Relaxed structures from a DFT study of Ru on Ti's site in TiO2 (I41/amd)

They can include metastable forms and reference structures, such as a clean host or a free molecule. Learned potentials proposed many of the starting structures, and made any amorphous part.

A periodic cell (O96RuTi47, charge +2, atomic moments summing to 1.9 μB), relaxed in r2SCAN:
144
Lattice="0 -7.5551 9.58 0 7.5551 9.58 -11.3326 -7.5551 0" pbc="T T T"
O -3.764 -2.832 0.791
Ti -7.481 -4.724 1.154
O -5.656 -4.721 1.589
O -1.885 -0.928 1.606
O -7.575 -4.723 3.145
O -3.782 -4.723 3.182
O -3.777 -0.95 3.182
O 0.001 -0.973 3.197
Ti -9.434 -8.504 3.595
Ti -9.399 -4.724 3.647
Ti -5.655 -4.723 3.597
Ti -1.897 -0.952 3.595
Ti -5.666 -0.945 3.589
O -9.457 -6.61 3.996
O -5.677 -6.609 3.993
O -5.676 -2.837 3.994
O -1.897 -2.839 4.001
O -1.872 0.94 3.996
O -9.44 -8.499 5.582
O -9.44 -4.722 5.577
O -5.672 -4.723 5.571
O -1.886 -4.726 5.583
O -5.666 -0.945 5.574
O -1.894 -0.948 5.583
O -1.89 2.831 5.575
Ti -9.423 -10.389 5.984
Ti -9.441 -6.627 5.996
Ti -5.673 -6.615 5.983
Ti -9.44 -2.814 5.991
Ti -5.674 -2.831 5.983
Ti -1.909 -2.841 5.981
Ti -5.657 0.94 5.983
Ti -1.891 0.925 5.991
O -7.558 -6.609 6.395
O -3.781 -6.613 6.39
O -11.33 -2.834 6.401
O -7.558 -2.837 6.395
O -3.781 -2.834 6.391
O -0.001 -2.824 6.396
O -3.773 0.947 6.395
O 0 0.943 6.401
O -9.441 -10.405 7.976
O -9.448 -6.623 7.977
O -5.671 -6.616 7.972
O -1.889 -6.596 7.976
O -1.887 -2.85 7.977
O -9.448 -2.823 7.976
O -5.67 -2.83 7.973
O -5.66 0.939 7.973
O -1.882 0.933 7.976
O -1.882 4.731 7.976
Ti -0.001 -2.792 8.327
Ti -7.545 -10.383 8.374
Ti -7.552 -6.614 8.385
Ti -3.786 -6.617 8.375
Ti -11.331 -2.841 8.374
Ti -7.553 -2.836 8.385
Ti -3.788 -2.825 8.376
Ti -7.544 0.935 8.375
Ti -3.778 0.946 8.384
Ti 0 0.952 8.374
O -11.331 -12.276 8.824
O -11.33 -8.52 8.823
O -7.551 -8.504 8.788
O -3.777 -8.497 8.787
O -11.33 -4.722 8.794
O -7.561 -4.725 8.789
O -3.802 -4.721 8.775
O -11.331 -0.925 8.821
O -7.553 -0.945 8.787
O -3.777 -0.945 8.788
O -3.767 2.834 8.788
O -7.573 -10.394 10.367
O -7.568 -6.614 10.372
O -3.764 -6.608 10.367
O -0.003 -6.574 10.439
O -0.003 -2.871 10.442
O -7.568 -2.836 10.372
O -3.762 -2.836 10.368
O -7.569 0.945 10.367
O -3.765 0.945 10.372
O 0 0.949 10.38
O 0 4.718 10.379
Ti -3.844 -4.723 10.737
Ru -11.328 -12.275 10.78
Ti -7.551 -8.5 10.774
Ti -3.781 -8.501 10.774
Ti -11.331 -4.72 10.793
Ti -7.575 -4.726 10.77
Ti -7.551 -0.951 10.774
Ti -3.782 -0.94 10.774
Ti -0.001 -0.884 10.816
Ti -3.753 2.836 10.769
Ti 0 6.555 10.814
O -9.481 -12.281 11.107
O -1.85 -4.726 11.113
O -9.448 -8.518 11.185
O -5.666 -8.502 11.176
O -9.448 -4.722 11.189
O -5.673 -4.724 11.17
O -1.885 -0.962 11.186
O -9.448 -0.926 11.185
O -5.666 -0.946 11.175
O -1.883 2.833 11.189
O -11.329 -12.276 12.731
O -3.756 -4.723 12.728
O -7.554 -8.495 12.762
O -11.331 -4.722 12.77
O -7.548 -4.723 12.762
O -7.554 -0.95 12.761
O -3.777 -0.941 12.762
O 0 -0.917 12.778
Ti -9.434 -8.493 13.175
Ti -9.439 -4.72 13.177
Ti -5.675 -4.723 13.176
Ti -1.931 -4.723 13.221
Ti -5.666 -0.946 13.169
Ti -1.898 -0.943 13.177
Ti -1.891 2.829 13.178
O -9.456 -10.386 13.576
O -9.433 -6.606 13.581
O -5.654 -6.609 13.573
O -9.433 -2.834 13.58
O -5.654 -2.837 13.573
O -1.872 -2.837 13.575
O -1.897 0.944 13.581
O -9.44 -8.497 15.163
O -9.447 -4.719 15.163
O -5.661 -4.723 15.151
O -5.666 -0.945 15.153
O -1.892 -0.947 15.163
Ti -9.423 -6.604 15.562
Ti -5.657 -2.832 15.563
Ti -1.889 -2.821 15.575
Ti -1.907 0.943 15.564
O -11.331 -6.618 15.978
O -7.55 -6.612 15.971
O -7.55 -2.832 15.97
O -3.773 -2.837 15.974
O -9.443 -6.594 17.557
O -5.66 -2.829 17.552
Ti -11.331 -6.652 17.911
Ti -3.778 -2.831 17.963
O -7.525 -4.724 18.353

A periodic cell (O96RuTi47, charge +4), relaxed in r2SCAN:
144
Lattice="0 -7.5551 9.58 0 7.5551 9.58 -11.3326 -7.5551 0" pbc="T T T"
O -3.744 -2.827 0.793
Ti -7.412 -4.728 1.162
O -5.638 -4.723 1.584
O -1.869 -0.891 1.599
O -7.57 -4.723 3.146
O -11.33 -8.557 3.191
O -3.777 -4.725 3.178
O -3.771 -0.941 3.179
Ti -9.433 -8.503 3.59
Ti -5.625 -4.726 3.623
Ti -1.894 -0.951 3.592
Ti -9.348 -4.725 3.704
O -9.506 -6.603 3.993
O -5.674 -6.611 3.994
O -5.672 -2.837 3.994
O -1.902 -2.839 4.001
O -1.822 0.948 3.994
O -9.424 -8.499 5.579
O -9.402 -4.723 5.595
O -5.665 -4.725 5.574
O -1.875 -4.728 5.582
O -5.665 -0.947 5.572
O -1.906 -0.948 5.582
O -1.927 2.83 5.594
Ti -9.4 -10.394 5.974
Ti -9.432 -6.645 6.009
Ti -5.678 -6.624 5.984
Ti -9.432 -2.8 6.003
Ti -5.678 -2.825 5.983
Ti -1.927 -2.847 5.972
Ti -5.651 0.931 5.982
Ti -1.897 0.906 6.004
O -11.331 -10.34 6.376
O -7.556 -6.616 6.395
O -3.781 -6.618 6.397
O -11.33 -2.846 6.402
O -7.555 -2.833 6.394
O -3.78 -2.833 6.398
O -3.774 0.941 6.394
O 0.001 0.952 6.402
O -9.448 -10.452 7.977
O -9.449 -6.632 7.978
O -5.669 -6.621 7.978
O -1.882 -6.55 7.977
O -1.879 -2.898 7.981
O -9.447 -2.815 7.978
O -5.669 -2.826 7.978
O -5.661 0.934 7.978
O -1.882 0.923 7.978
O -1.881 4.741 7.977
Ti 0 -2.746 8.264
Ti -7.541 -10.391 8.383
Ti -7.545 -6.621 8.389
Ti -3.789 -6.611 8.383
Ti -11.33 -2.856 8.351
Ti -7.547 -2.831 8.388
Ti -3.791 -2.83 8.381
Ti -7.538 0.939 8.381
Ti -3.783 0.94 8.388
Ti 0 0.965 8.35
O -11.331 -8.52 8.827
O -7.556 -8.513 8.791
O -3.773 -8.489 8.791
O -11.331 -4.723 8.802
O -7.564 -4.725 8.788
O -3.833 -4.721 8.786
O -3.772 -0.954 8.79
O -11.33 -0.927 8.826
O -7.558 -0.938 8.79
O -3.765 2.834 8.788
O -11.331 -12.279 8.856
O -11.325 -10.499 10.398
O -7.603 -10.409 10.38
O -7.585 -6.62 10.373
O -3.728 -6.593 10.38
O -0.003 -6.505 10.395
O -11.331 -2.843 10.385
O -7.585 -2.831 10.373
O -3.731 -2.85 10.38
O -3.744 0.939 10.373
O -7.597 0.958 10.379
O 0.001 0.952 10.386
Ti -3.917 -4.719 10.741
Ru -11.33 -12.279 10.776
Ti -7.551 -8.508 10.774
Ti -3.777 -8.494 10.775
Ti -11.331 -4.723 10.805
Ti -7.605 -4.727 10.754
Ti -11.329 -1.056 10.819
Ti -7.55 -0.946 10.773
Ti -3.779 -0.945 10.773
Ti 0 -0.834 10.818
Ti -3.724 2.835 10.754
O -9.554 -12.286 11.154
O -9.46 -8.555 11.178
O -5.665 -8.502 11.169
O -9.454 -4.724 11.188
O -5.69 -4.724 11.163
O -1.775 -4.721 11.155
O -1.87 -1.003 11.177
O -9.459 -0.889 11.176
O -5.664 -0.946 11.168
O -1.875 2.832 11.189
O -11.33 -12.279 12.695
O -3.759 -4.723 12.727
O -7.558 -8.506 12.759
O -11.331 -8.445 12.77
O -11.331 -4.723 12.77
O -7.552 -4.722 12.757
O -3.771 -0.95 12.758
O -7.557 -0.942 12.758
Ti -9.435 -8.495 13.171
Ti -5.665 -8.502 13.166
Ti -9.44 -4.719 13.184
Ti -5.705 -4.722 13.203
Ti -5.664 -0.946 13.166
Ti -1.895 -0.945 13.17
Ti -1.889 2.827 13.184
Ti -1.982 -4.723 13.284
O -9.506 -10.396 13.574
O -9.427 -6.608 13.58
O -5.656 -6.61 13.574
O -9.426 -2.833 13.578
O -5.655 -2.837 13.574
O -1.822 -2.844 13.572
O -1.902 0.94 13.578
O -9.425 -8.5 15.162
O -9.455 -4.721 15.162
O -5.667 -4.724 15.153
O -5.665 -0.947 15.151
O -1.906 -0.95 15.159
Ti -9.403 -6.602 15.552
Ti -5.651 -2.825 15.564
Ti -1.896 -2.804 15.588
Ti -1.928 0.945 15.554
O -7.55 -6.617 15.977
O -7.548 -2.831 15.976
O -3.773 -2.833 15.975
O 0.001 0.893 15.955
O -9.45 -6.546 17.56
O -5.66 -2.825 17.558
Ti -11.329 -6.701 17.844
Ti -3.785 -2.825 17.969
O -7.496 -4.725 18.366

A periodic cell (O96RuTi47, charge -1, atomic moments summing to 1 μB), relaxed in r2SCAN:
144
Lattice="0 -7.5551 9.58 0 7.5551 9.58 -11.3326 -7.5551 0" pbc="T T T"
O -3.777 -2.832 0.783
Ti -7.541 -4.724 1.185
Ti -0.002 -0.938 1.197
O -5.636 -4.72 1.617
O -1.901 -0.954 1.609
O -7.522 -4.724 3.202
O -3.759 -4.722 3.192
O -3.781 -0.943 3.187
O -0.001 -0.943 3.189
Ti -9.443 -8.499 3.59
Ti -9.41 -4.721 3.568
Ti -5.646 -4.722 3.594
Ti -1.891 -0.948 3.589
O -9.434 -6.611 3.99
O -5.654 -6.612 4.001
O -5.655 -2.831 4.002
O -1.884 -2.835 4.003
O -1.898 0.941 3.989
O -9.449 -8.495 5.582
O -9.437 -4.72 5.571
O -5.66 -4.721 5.587
O -1.886 -4.723 5.589
O -5.669 -0.944 5.583
O -1.888 -0.943 5.58
O -1.901 2.832 5.57
Ti -9.446 -10.382 5.991
Ti -9.447 -6.603 5.979
Ti -5.667 -6.61 5.986
Ti -9.447 -2.836 5.979
Ti -5.667 -2.832 5.987
Ti -1.889 -2.832 5.991
Ti -1.889 0.948 5.979
O -7.557 -6.608 6.388
O -3.779 -6.612 6.389
O -7.556 -2.833 6.388
O -3.779 -2.828 6.389
O -0.001 -2.833 6.401
O -3.78 0.947 6.388
O -0.002 0.951 6.384
O -0.002 4.717 6.384
O -9.438 -10.379 7.977
O -9.445 -6.611 7.967
O -5.671 -6.613 7.971
O -1.896 -6.621 7.976
O -9.445 -2.835 7.968
O -5.671 -2.832 7.972
O -1.896 -2.823 7.976
O -5.665 0.942 7.972
O -1.89 0.946 7.967
O -1.89 4.719 7.967
Ti -11.331 -10.402 8.392
Ti -7.554 -10.389 8.381
Ti -7.559 -6.613 8.378
Ti -3.78 -6.61 8.38
Ti -0.002 -6.599 8.392
Ti -7.559 -2.837 8.379
Ti -3.78 -2.827 8.381
Ti -7.554 0.939 8.381
Ti -3.776 0.948 8.379
Ti -0.001 0.94 8.381
Ti -0.001 4.725 8.381
O -7.556 -8.497 8.782
O -3.777 -8.502 8.781
O -7.559 -4.725 8.783
O -3.786 -4.719 8.776
O -0.001 -4.722 8.754
O -7.556 -0.952 8.782
O -3.777 -0.936 8.782
O -0.002 -0.942 8.784
O -3.774 2.836 8.784
O 0 2.833 8.775
O -0.001 6.609 8.783
O -7.529 -10.378 10.357
O -7.56 -6.611 10.363
O -3.809 -6.621 10.357
O -0.001 -6.647 10.39
O -7.56 -2.838 10.364
O -3.806 -2.818 10.358
O -0.002 -2.797 10.391
O -7.529 0.93 10.358
O -3.776 0.95 10.364
O -0.002 0.953 10.359
O -0.003 4.714 10.359
Ti -7.554 -8.501 10.774
Ti -3.781 -8.497 10.774
Ti -7.564 -4.725 10.776
Ti -3.794 -4.719 10.765
Ru -0.001 -4.722 10.818
Ti -0.001 -0.951 10.777
Ti -7.555 -0.948 10.775
Ti -3.78 -0.94 10.775
Ti -3.771 2.837 10.776
Ti -0.001 2.833 10.765
O -9.353 -12.276 11.181
O -9.434 -8.487 11.19
O -5.667 -8.498 11.189
O -9.451 -4.721 11.189
O -5.699 -4.721 11.197
O -1.982 -4.723 11.179
O -9.434 -0.957 11.191
O -5.667 -0.944 11.19
O -1.901 -0.932 11.19
O -1.884 2.834 11.189
O -7.553 -8.501 12.768
O -7.575 -4.722 12.772
O -3.812 -4.72 12.782
O 0 -4.721 12.796
O -7.553 -0.943 12.768
O -3.781 -0.946 12.768
O -0.001 -0.947 12.769
O 0 2.832 12.765
Ti -1.922 -4.724 13.146
Ti -9.443 -8.497 13.17
Ti -5.667 -8.498 13.172
Ti -9.453 -4.72 13.178
Ti -5.688 -4.72 13.174
Ti -5.667 -0.944 13.172
Ti -1.891 -0.945 13.17
Ti -1.88 2.831 13.178
O -9.433 -10.384 13.571
O -9.447 -6.609 13.584
O -5.677 -6.611 13.581
O -9.448 -2.832 13.584
O -5.679 -2.83 13.581
O -1.898 -2.832 13.57
O -1.884 0.944 13.583
O -9.45 -8.5 15.161
O -9.451 -4.72 15.169
O -5.677 -4.721 15.167
O -5.669 -0.944 15.164
O -1.889 -0.949 15.162
Ti -9.446 -6.611 15.571
Ti -5.669 -6.61 15.566
Ti -5.669 -2.832 15.566
Ti -1.889 -2.84 15.559
Ti -1.89 0.939 15.571
O -7.557 -6.613 15.969
O -7.556 -2.829 15.97
O -3.779 -2.833 15.968
O -0.002 0.945 15.981
O -9.439 -6.621 17.557
O -5.664 -2.832 17.551
Ti -3.776 -2.831 17.958
O -7.547 -4.725 18.356

A periodic cell (O96RuTi47, charge +1, atomic moments summing to 2.8 μB), relaxed in r2SCAN:
144
Lattice="0 -7.5551 9.58 0 7.5551 9.58 -11.3326 -7.5551 0" pbc="T T T"
O -3.776 -2.832 0.787
Ti -7.522 -4.723 1.168
O -5.661 -4.72 1.599
O -1.889 -0.947 1.606
O -7.561 -4.722 3.167
O -3.777 -4.723 3.184
O 0 -0.958 3.189
O -3.778 -0.944 3.184
Ti -9.437 -8.5 3.591
Ti -9.401 -4.722 3.609
Ti -5.654 -4.722 3.595
Ti -5.666 -0.945 3.591
Ti -1.896 -0.948 3.592
O -9.452 -6.604 3.989
O -5.668 -6.609 3.995
O -5.668 -2.835 3.996
O -1.891 -2.837 4.003
O -1.878 0.945 3.992
O -9.443 -8.498 5.578
O -9.446 -4.72 5.567
O -5.669 -4.722 5.578
O -1.886 -4.725 5.583
O -5.667 -0.945 5.578
O -1.893 -0.949 5.58
O -1.89 2.831 5.567
Ti -9.435 -10.387 5.987
Ti -9.445 -6.616 5.985
Ti -5.67 -6.612 5.984
Ti -9.444 -2.823 5.984
Ti -5.671 -2.832 5.984
Ti -1.897 -2.839 5.987
Ti -5.662 0.943 5.984
Ti -1.888 0.933 5.984
O -7.559 -6.608 6.39
O -3.779 -6.613 6.393
O -7.559 -2.835 6.391
O -3.779 -2.831 6.396
O 0 -2.827 6.404
O -3.774 0.947 6.391
O 0 0.946 6.391
O 0 4.721 6.391
O -9.447 -10.399 7.979
O -9.448 -6.615 7.97
O -5.667 -6.616 7.973
O -1.885 -6.603 7.978
O -9.447 -2.832 7.97
O -5.668 -2.831 7.973
O -1.885 -2.844 7.981
O -5.664 0.94 7.973
O -1.885 0.94 7.97
O -1.884 4.723 7.969
Ti -7.551 -10.384 8.38
Ti -7.554 -6.613 8.38
Ti -3.781 -6.616 8.379
Ti -11.331 -2.842 8.374
Ti -7.556 -2.836 8.381
Ti -3.783 -2.826 8.382
Ti -0.002 -2.793 8.36
Ti -7.549 0.936 8.382
Ti -3.776 0.947 8.381
Ti -0.001 0.952 8.374
O -11.331 -8.507 8.803
O -7.559 -8.5 8.785
O -3.771 -8.5 8.785
O -11.331 -4.723 8.789
O -7.558 -4.725 8.786
O -3.789 -4.721 8.781
O 0 -4.722 8.825
O -7.559 -0.948 8.785
O -3.771 -0.942 8.785
O -3.772 2.835 8.786
O 0.001 6.617 8.802
O -7.552 -10.389 10.367
O -7.558 -6.613 10.367
O -3.785 -6.611 10.366
O 0 -6.615 10.401
O -7.558 -2.836 10.368
O -3.783 -2.832 10.368
O 0 -2.83 10.403
O -7.55 0.942 10.367
O -3.776 0.947 10.368
O -0.001 0.946 10.37
O -0.001 4.719 10.369
Ti -3.811 -4.721 10.747
Ti -7.553 -8.5 10.774
Ti -3.78 -8.499 10.774
Ti -7.564 -4.725 10.771
Ru -0.001 -4.722 10.776
Ti -7.553 -0.949 10.774
Ti -3.78 -0.941 10.774
Ti 0.001 -0.916 10.804
Ti -3.768 2.836 10.771
Ti 0 2.833 10.785
Ti -0.001 6.582 10.804
O -9.439 -12.277 11.149
O -1.893 -4.723 11.148
O -9.443 -8.494 11.186
O -5.666 -8.499 11.181
O -9.447 -4.722 11.187
O -5.671 -4.723 11.179
O -9.443 -0.949 11.185
O -5.666 -0.944 11.181
O -1.889 -0.94 11.185
O -1.886 2.833 11.187
O -3.771 -4.723 12.746
O 0 -4.722 12.726
O -7.553 -8.502 12.764
O -7.555 -4.723 12.764
O -7.554 -0.943 12.764
O -3.778 -0.948 12.764
O 0.001 -0.933 12.77
O 0 2.832 12.768
Ti -9.436 -8.496 13.173
Ti -9.444 -4.719 13.175
Ti -5.677 -4.722 13.175
Ti -1.931 -4.723 13.189
Ti -5.666 -0.945 13.17
Ti -1.895 -0.945 13.17
Ti -1.888 2.83 13.175
O -9.45 -10.389 13.572
O -9.438 -6.608 13.583
O -5.661 -6.609 13.576
O -9.438 -2.831 13.581
O -5.662 -2.835 13.576
O -1.878 -2.84 13.57
O -1.891 0.942 13.581
O -9.443 -8.495 15.16
O -9.448 -4.719 15.163
O -5.665 -4.722 15.158
O -5.667 -0.945 15.157
O -1.891 -0.946 15.158
Ti -9.435 -6.605 15.567
Ti -5.662 -2.832 15.564
Ti -1.888 -2.829 15.565
Ti -1.897 0.943 15.567
O -7.553 -6.612 15.975
O -7.554 -2.829 15.974
O -3.773 -2.835 15.97
O 0 0.941 15.983
O -9.447 -6.601 17.561
O -5.665 -2.831 17.553
Ti -11.33 -6.652 17.94
Ti -3.777 -2.832 17.96
O -7.541 -4.724 18.362

A periodic cell (O96RuTi47, charge +3, atomic moments summing to 1 μB), relaxed in r2SCAN:
144
Lattice="0 -7.5551 9.58 0 7.5551 9.58 -11.3326 -7.5551 0" pbc="T T T"
O -3.749 -2.827 0.788
Ti -7.463 -4.724 1.146
O -5.646 -4.721 1.585
O -1.872 -0.89 1.593
O -11.33 -8.534 3.185
O -7.54 -4.721 3.162
O -3.767 -4.722 3.175
O -3.77 -0.939 3.176
Ti -9.436 -8.498 3.587
Ti -5.616 -4.724 3.607
Ti -1.891 -0.946 3.588
Ti -9.316 -4.723 3.664
O -9.486 -6.599 3.991
O -5.665 -6.611 3.99
O -5.664 -2.835 3.99
O -1.894 -2.835 3.994
O -1.841 0.953 3.993
O -9.436 -8.496 5.574
O -9.411 -4.721 5.589
O -5.665 -4.723 5.57
O -1.885 -4.725 5.577
O -5.664 -0.945 5.569
O -1.894 -0.946 5.576
O -1.918 2.832 5.59
Ti -9.404 -10.388 5.974
Ti -9.436 -6.629 5.998
Ti -5.678 -6.618 5.978
Ti -9.435 -2.811 5.993
Ti -5.679 -2.828 5.977
Ti -1.925 -2.841 5.971
Ti -5.649 0.937 5.977
Ti -1.892 0.92 5.994
O -11.331 -6.605 6.401
O -7.558 -6.614 6.39
O -3.783 -6.616 6.386
O -11.33 -2.84 6.401
O -7.558 -2.832 6.39
O -3.783 -2.83 6.388
O 0.001 -2.821 6.386
O -3.77 0.942 6.39
O -9.441 -10.419 7.969
O -9.45 -6.637 7.976
O -5.669 -6.614 7.97
O -1.888 -6.58 7.969
O -1.889 -2.864 7.971
O -9.449 -2.808 7.976
O -5.67 -2.83 7.97
O -5.659 0.941 7.97
O -1.879 0.919 7.977
O -1.878 4.748 7.975
Ti -0.002 -2.813 8.278
Ti -7.543 -10.382 8.374
Ti -7.546 -6.617 8.382
Ti -3.785 -6.616 8.374
Ti -11.329 -2.835 8.354
Ti -7.548 -2.832 8.383
Ti -3.79 -2.823 8.375
Ti -7.538 0.935 8.375
Ti -3.78 0.943 8.383
Ti 0.001 0.948 8.354
O -11.331 -12.277 8.843
O -11.331 -8.547 8.838
O -7.55 -8.506 8.784
O -3.778 -8.493 8.784
O -11.33 -4.722 8.795
O -7.567 -4.724 8.782
O -3.811 -4.721 8.777
O -11.33 -0.897 8.837
O -7.55 -0.942 8.784
O -3.778 -0.947 8.784
O -3.761 2.835 8.782
O -11.33 -14.036 10.449
O -7.571 -10.398 10.366
O -7.579 -6.618 10.367
O -3.759 -6.602 10.366
O -11.33 -2.834 10.381
O -7.579 -2.831 10.368
O -3.76 -2.84 10.366
O -3.75 0.942 10.368
O 0.001 0.946 10.381
O -7.567 0.95 10.366
O -11.33 -10.519 10.451
Ti -3.866 -4.72 10.726
Ti -7.55 -8.505 10.77
Ti -3.778 -8.494 10.771
Ti -11.331 -4.721 10.789
Ti -7.585 -4.726 10.754
Ti -11.329 -1.04 10.8
Ti -7.548 -0.946 10.769
Ti -3.779 -0.943 10.77
Ti 0.001 -0.847 10.8
Ti -3.745 2.837 10.754
Ru 0.001 -4.722 10.861
O -9.466 -12.279 11.166
O -9.456 -8.553 11.173
O -5.664 -8.5 11.17
O -9.454 -4.722 11.181
O -5.684 -4.723 11.165
O -1.863 -4.723 11.165
O -1.873 -1 11.171
O -9.455 -0.889 11.171
O -5.664 -0.945 11.17
O -1.875 2.834 11.181
O -11.331 -12.277 12.72
O -3.789 -4.722 12.742
O -11.33 -8.465 12.765
O -7.558 -8.505 12.756
O -11.331 -4.721 12.762
O -7.561 -4.721 12.755
O -7.557 -0.94 12.755
O -3.77 -0.949 12.755
Ti -9.438 -8.498 13.167
Ti -5.664 -8.5 13.164
Ti -9.447 -4.719 13.177
Ti -5.713 -4.72 13.187
Ti -2.013 -4.721 13.246
Ti -5.664 -0.945 13.164
Ti -1.891 -0.946 13.167
Ti -1.882 2.83 13.177
O -9.486 -10.397 13.572
O -9.434 -6.609 13.574
O -5.664 -6.61 13.57
O -9.434 -2.83 13.572
O -5.663 -2.834 13.57
O -1.842 -2.845 13.571
O -1.893 0.94 13.572
O -5.665 -4.722 15.15
O -5.665 -0.945 15.149
O -9.435 -8.499 15.155
O -9.444 -4.719 15.157
O -1.893 -0.948 15.154
Ti -9.403 -6.605 15.551
Ti -5.65 -2.828 15.558
Ti -1.892 -2.815 15.578
Ti -1.923 0.943 15.554
O -11.329 -6.623 15.966
O -7.545 -6.616 15.967
O -7.546 -2.829 15.966
O -3.77 -2.831 15.97
O -5.659 -2.83 17.55
O -9.439 -6.579 17.551
Ti -11.326 -6.629 17.859
Ti -3.782 -2.826 17.962
O -7.517 -4.723 18.357

A periodic cell (O48RuTi23, charge +4), relaxed in HSE06:
72
Lattice="0 0 9.58 -7.5551 7.5551 0 -9.4438 -1.8888 4.79" pbc="T T T"
Ti -3.955 2.857 1.159
Ti -7.532 6.436 1.239
O -5.7 2.84 1.591
O -9.42 6.66 1.616
O -3.747 2.833 3.119
O -7.56 2.777 3.168
O -7.55 6.532 3.182
O -11.309 6.593 3.171
Ti -9.48 2.932 3.493
Ti -5.637 -0.959 3.596
Ti -5.713 2.819 3.627
Ti -9.434 6.653 3.558
O -5.591 0.941 4.002
O -1.822 0.95 4.014
O -13.214 4.721 4.015
O -5.647 4.697 4.015
O -9.44 0.948 4.072
O -9.443 4.692 4.065
O -5.685 -0.935 5.575
O -9.453 -0.797 5.586
O -9.436 2.684 5.586
O -13.212 2.825 5.576
O -5.722 2.808 5.569
O -9.46 6.645 5.591
Ti -5.489 0.92 5.948
Ru -9.444 0.943 5.985
Ti -1.838 0.994 5.989
Ti -13.22 4.721 5.989
Ti -5.683 4.702 5.988
Ti -9.467 4.899 6.027
O -7.708 0.929 6.388
O -11.181 0.957 6.389
O -3.746 0.958 6.379
O -15.12 4.748 6.401
O -11.324 4.705 6.399
O -7.58 4.693 6.408
O -9.447 0.939 7.902
O -5.695 0.933 7.909
O -1.88 0.977 7.958
O -13.221 4.714 7.957
O -5.688 4.727 7.964
O -9.447 4.783 7.971
Ti -3.736 0.958 8.415
Ti -15.097 4.689 8.38
Ti -7.566 4.681 8.351
Ti -11.348 4.753 8.381
Ti -7.461 0.905 8.479
Ti -11.43 0.979 8.482
O -7.569 -0.958 8.804
O -11.307 2.843 8.806
O -7.599 2.824 8.804
O -3.835 2.835 8.793
O -11.34 6.632 8.802
O -7.545 6.638 8.854
O -7.541 0.928 10.362
O -11.363 0.96 10.365
O -3.743 0.97 10.358
O -15.118 4.704 10.365
O -11.34 4.741 10.364
O -7.558 4.69 10.383
Ti -7.482 -1.02 10.779
Ti -7.602 2.783 10.775
Ti -11.402 2.906 10.777
Ti -11.314 6.629 10.776
O -9.428 -0.963 11.195
O -5.649 -0.937 11.193
O -13.24 2.839 11.193
O -9.459 2.868 11.19
O -7.543 -0.931 12.753
O -11.341 2.809 12.752
Ti -9.408 -1.04 13.082
Ti -13.251 2.85 13.174

A periodic cell (O48RuTi23, charge +2, net moment 2 μB), relaxed in HSE06:
72
Lattice="0 0 9.58 -7.5551 7.5551 0 -9.4438 -1.8888 4.79" pbc="T T T"
Ti -3.843 2.84 1.155
Ti -7.551 6.549 1.242
O -5.672 2.839 1.6
O -9.441 6.636 1.625
O -3.745 2.831 3.129
O -7.549 2.808 3.174
O -11.323 6.585 3.172
O -7.556 6.562 3.188
Ti -9.455 2.881 3.549
Ti -5.658 -0.955 3.592
Ti -5.675 2.835 3.595
Ti -9.45 6.618 3.59
O -5.616 0.945 3.994
O -1.864 0.939 4.009
O -13.213 4.719 4.01
O -5.643 4.712 4.011
O -9.439 0.945 4.056
O -9.441 4.691 4.057
O -9.451 -0.888 5.648
O -5.683 -0.941 5.565
O -13.216 2.83 5.567
O -5.694 2.825 5.561
O -9.447 6.617 5.585
O -9.452 2.777 5.653
Ti -5.593 0.937 5.943
Ru -9.437 0.949 5.99
Ti -1.875 0.956 5.987
Ti -13.222 4.721 5.987
Ti -5.673 4.715 5.989
Ti -9.451 4.793 6.033
O -11.276 0.944 6.327
O -7.614 0.94 6.319
O -3.774 0.95 6.39
O -15.116 4.741 6.41
O -11.331 4.717 6.409
O -7.563 4.708 6.416
O -9.439 0.943 7.921
O -5.696 0.937 7.918
O -1.891 0.955 7.965
O -13.22 4.713 7.963
O -5.672 4.734 7.964
O -9.442 4.755 7.98
Ti -7.508 0.931 8.431
Ti -3.769 0.941 8.387
Ti -11.378 0.953 8.422
Ti -15.101 4.71 8.384
Ti -11.343 4.731 8.386
Ti -7.551 4.712 8.381
O -7.56 -0.946 8.798
O -11.314 2.829 8.799
O -7.563 2.836 8.799
O -3.809 2.829 8.785
O -11.345 6.616 8.798
O -7.549 6.639 8.843
O -11.338 0.946 10.344
O -7.563 0.945 10.344
O -3.77 0.951 10.349
O -15.123 4.72 10.365
O -11.336 4.725 10.364
O -7.561 4.721 10.374
Ti -7.527 -0.976 10.779
Ti -7.563 2.827 10.776
Ti -11.36 2.86 10.775
Ti -11.328 6.616 10.776
O -9.444 -0.938 11.214
O -5.668 -0.932 11.191
O -13.225 2.832 11.191
O -9.446 2.846 11.212
O -7.554 -0.94 12.757
O -11.329 2.813 12.756
Ti -9.435 -0.994 13.135
Ti -13.23 2.842 13.17
